LuCo4Au (F-43m)

This crystal was built from LuNi4Au (F-43m) by replacing Ni by Co.

Method
r2SCAN: meta-GGA DFT (our DFT code), gave the structure
HSE06: hybrid DFT (our DFT code), relaxed for itself
PBEsol: plane-wave DFT (our DFT code), relaxed for itself
optB86b-vdW+SOC: plane-wave DFT (VASP), at the r2SCAN geometry

Computing times, on virtual CPUs of a shared AMD EPYC server
Method | k-points | One run
r2SCAN (our DFT code) | 9×9×9 | 77 s on 1 CPU
PBEsol (our DFT code) | 9×9×9 | 50 s on 1 CPU
optB86b-vdW+SOC (VASP) | 9×9×9 | not given
mBEEF (VASP) | 9×9×9 | not given
r2SCAN+rVV10 (our DFT code) | 9×9×9 | 98 s on 1 CPU
HSE06 (our DFT code) | 7×7×7 | 40 s on 8 CPUs
PBEsol+DMFT (w2dynamics) | 16×16×16 | not given
One run is the wall time to compute the 6-atom cell from scratch, at fixed geometry with those k-points, plus any analysis of its bands, orbitals and charges, which differs between methods. DMFT's k-points and times are for primitive cells, which can have fewer atoms, and one run covers its bands and all the iterations of its loop.

r2SCAN tends to overstate a metal's moments. HSE06 tends to make a metal's bands too wide and its moments too large, so a GGA is often nearer to measurement. The density of states is a broadened average over interpolated bands, and can be 20% or more from the value at the Fermi level itself. The spins were started parallel, and another order may lie lower.

Properties
Property | Method and value
Formation energy (eV/atom) | r2SCAN gives −0.181, HSE06 gives −0.307, PBEsol gives −0.177
Spin moment per atom (μB) | r2SCAN gives 1.07, HSE06 gives 1.06, PBEsol gives 0.92, optB86b-vdW+SOC gives 0.92
Volume per atom (Å³) | r2SCAN gives 13.84, HSE06 gives 14.78, PBEsol gives 13.33
Bulk modulus (GPa) | PBEsol gives 180
Density of states at E_F (states/eV per atom) | r2SCAN gives 0.93, HSE06 gives 0.46, PBEsol gives 1.32, optB86b-vdW+SOC gives 1.38
Shear modulus (GPa) | PBEsol gives 72
Debye temperature from elasticity (K) | PBEsol gives 336

It has no band gap in r2SCAN, and the states at the Fermi level are mainly Co d. It has none in HSE06 either. Dynamical mean-field theory (PBEsol+DMFT in w2dynamics; U = 7.3 eV and J = 0.88 eV on Co d; no 4f states) describes the paramagnet at 600 K. Such results depend on U and J. The paramagnet is a Fermi liquid. It has a mass enhancement of 2.6 and unscreened d moments of up to 0.9 μB.

Stability
At 0 K, r2SCAN finds no imaginary vibration at the zone centre, though HSE06 finds it unstable, with imaginary vibration at the zone centre (down to 153i cm⁻¹).

Structure
The crystal is cubic, F-43m (No. 216), with a = 6.926 Å. Its sites are Co 16e (0.126, 0.126, 0.626); Lu 4a (0, 0, 0); Au 4c (1/4, 1/4, 1/4).